Ru4Rh3 (I4/mmm)

Ru4Rh3 was derived from Ru4Pt3 (I4/mmm) by replacing Pt by Rh.

How was it computed?
VASP relaxed the cell in r2SCAN, with PBE PAW potentials (Ru_pv, Rh_pv), a 450 eV cutoff, Gaussian smearing of 0.1 eV. A copy was also relaxed with the machine-learned potential PET-OMat-S.

Computing times, on virtual CPUs of a shared Intel Xeon server
Method | k-points | One run
r2SCAN (VASP) | 13×13×13 | 3.2 min on 16 CPUs
v2-sregTM (VASP) | 13×13×13 | 3.4 min on 4 CPUs
PET-OMat-S | n/a | under 1 s on 1 CPU
One run is the wall time to compute the 7-atom cell from scratch, at fixed geometry with those k-points, plus any analysis of its bands, orbitals and charges, which differs between methods.

The density of states is a broadened average over interpolated bands, and can be 20% or more from the value at the Fermi level itself.

Where are the atoms?
The crystal is tetragonal (I4/mmm). Its primitive cell in JSON:
{"lattice_angstrom": [[0.0, -2.6808, 0.0], [-2.6808, 0.0, 0.0], [1.3404, -1.3404, -13.3052]], "species": ["Ru", "Ru", "Ru", "Ru", "Rh", "Rh", "Rh"], "fractional": [[0.1417, 0.8583, 0.7167], [0.8583, 0.1417, 0.2833], [0.4275, 0.5725, 0.1451], [0.5725, 0.4275, 0.8549], [0.0, 0.0, 0.0], [0.2865, 0.7135, 0.427], [0.7135, 0.2865, 0.573]]}

What does the calculation predict?
Method | Formation energy (eV/atom) | Volume per atom (Å³) | Bulk modulus (GPa) | Density of states at E_F (states/eV per atom)
r2SCAN | 0.040 | 13.66 | n/a | 1.05
PET-OMat-S | 0.039 | 13.89 | 273 | n/a

It has no band gap in r2SCAN, and the states at the Fermi level are mainly Ru d and Rh d.

What is known of its stability?
At 0 K, PET-OMat-S finds no imaginary vibration at the zone centre. In r2SCAN it is unstable against its elements.